Relaxed structures: TiNbCu2

Films of TiNbCu2 with (110) faces were cut to different thicknesses. Each has the bulk's composition, and bare surfaces. The in-plane lattice was held at the bulk's, and all atoms relaxed.

The (110) surface of TiNbCu2 (P4mm), 4.4 Å film, relaxed in r2SCAN (VASP):
8
Lattice="5.9726 0 0 0 4.4187 0 0 0 15.2018" pbc="T T F"
Cu 0.584 2.209 6.29
Ti 3.92 2.209 6.513
Cu 5.333 0 6.608
Nb 2.108 0 6.782
Nb 2.108 2.209 8.42
Cu 5.333 2.209 8.594
Ti 3.92 0 8.689
Cu 0.584 0 8.912

The (110) surface of TiNbCu2 (P4mm), 4.4 Å film, relaxed in PBEsol (Quantum ESPRESSO):
8
Lattice="5.8983 0 0 0 4.3956 0 0 0 15.2018" pbc="T T F"
Cu 0.586 2.198 6.299
Ti 3.861 2.198 6.495
Cu 5.253 0 6.631
Nb 2.097 0 6.789
Nb 2.097 2.198 8.412
Cu 5.253 2.198 8.571
Ti 3.861 0 8.707
Cu 0.586 0 8.903

The (110) surface of TiNbCu2 (P4mm), 6.6 Å film, relaxed in r2SCAN (VASP):
12
Lattice="5.9726 0 0 0 4.4187 0 0 0 17.4037" pbc="T T F"
Cu 5.314 0 6.479
Cu 0.623 2.209 6.481
Ti 3.894 2.209 6.52
Nb 2.158 0 6.766
Cu 0.495 0 8.702
Ti 3.988 0 8.702
Nb 2.073 2.209 8.702
Cu 5.303 2.209 8.702
Nb 2.158 0 10.638
Cu 5.314 0 10.925
Cu 0.623 2.209 10.923
Ti 3.894 2.209 10.884

The (110) surface of TiNbCu2 (P4mm), 6.6 Å film, relaxed in PBEsol (Quantum ESPRESSO):
12
Lattice="5.8983 0 0 0 4.3956 0 0 0 17.4037" pbc="T T F"
Cu 5.244 0 6.484
Cu 0.624 2.198 6.486
Ti 3.841 2.198 6.523
Nb 2.136 0 6.777
Cu 0.489 0 8.702
Ti 3.937 0 8.702
Nb 2.049 2.198 8.702
Cu 5.226 2.198 8.702
Nb 2.136 0 10.627
Cu 5.244 0 10.92
Cu 0.624 2.198 10.917
Ti 3.841 2.198 10.88

The (110) surface of TiNbCu2 (P4mm), 8.8 Å film, relaxed in r2SCAN (VASP):
16
Lattice="5.9726 0 0 0 4.4187 0 0 0 19.6055" pbc="T T F"
Ti 3.904 2.209 6.44
Cu 0.635 2.209 6.451
Cu 5.329 0 6.564
Nb 2.145 0 6.699
Nb 2.119 2.209 8.623
Cu 5.284 2.209 8.612
Ti 3.91 0 8.692
Cu 0.565 0 8.836
Cu 0.565 2.209 10.77
Ti 3.91 2.209 10.913
Nb 2.119 0 10.982
Cu 5.284 0 10.993
Nb 2.145 2.209 12.907
Cu 5.329 2.209 13.042
Cu 0.635 0 13.155
Ti 3.904 0 13.165

The (110) surface of TiNbCu2 (P4mm), 8.8 Å film, relaxed in PBEsol (Quantum ESPRESSO):
16
Lattice="5.8983 0 0 0 4.3956 0 0 0 19.6055" pbc="T T F"
Cu 0.637 2.198 6.446
Ti 3.854 2.198 6.445
Cu 5.256 0 6.591
Nb 2.13 0 6.717
Nb 2.091 2.198 8.616
Cu 5.208 2.198 8.604
Ti 3.854 0 8.71
Cu 0.562 0 8.851
Cu 0.562 2.198 10.755
Ti 3.854 2.198 10.896
Nb 2.091 0 10.99
Cu 5.208 0 11.002
Nb 2.13 2.198 12.888
Cu 5.256 2.198 13.015
Cu 0.637 0 13.16
Ti 3.854 0 13.16
